Relaxed structures: Ti2RuAl

In Ti2RuAl, every Ru atom was replaced by Co, Rh or Ag. Each began in the structure of Ti2RuAl, and the atoms and the lattice relaxed within its symmetry.

Ti2RuAl (P4/mmm), relaxed in PBE (VASP):
{"group": "P4/mmm", "cell": {"a": 3.156, "c": 6.167}, "sites": [["Al", "1c", 0.5, 0.5, 0], ["Ru", "1d", 0.5, 0.5, 0.5], ["Ti", "2g", 0, 0, 0.2635]]}

Ti2CoAl (P4/mmm), spin-polarized, relaxed in PBE (VASP):
{"group": "P4/mmm", "cell": {"a": 2.815, "c": 7.413}, "sites": [["Al", "1c", 0.5, 0.5, 0], ["Co", "1d", 0.5, 0.5, 0.5], ["Ti", "2g", 0, 0, 0.2801]]}

Ti2RhAl (P4/mmm), unstable to distortion according to a learned potential, relaxed in PBE (VASP):
{"group": "P4/mmm", "cell": {"a": 3.269, "c": 5.837}, "sites": [["Al", "1c", 0.5, 0.5, 0], ["Rh", "1d", 0.5, 0.5, 0.5], ["Ti", "2g", 0, 0, 0.2602]]}

Ti2AgAl (P4/mmm), held on the lattice of Ti2RuAl, relaxed in PBE (VASP):
{"group": "P4/mmm", "cell": {"a": 3.156, "c": 6.166}, "sites": [["Ag", "1d", 0.5, 0.5, 0.5], ["Al", "1c", 0.5, 0.5, 0], ["Ti", "2g", 0, 0, 0.2445]]}
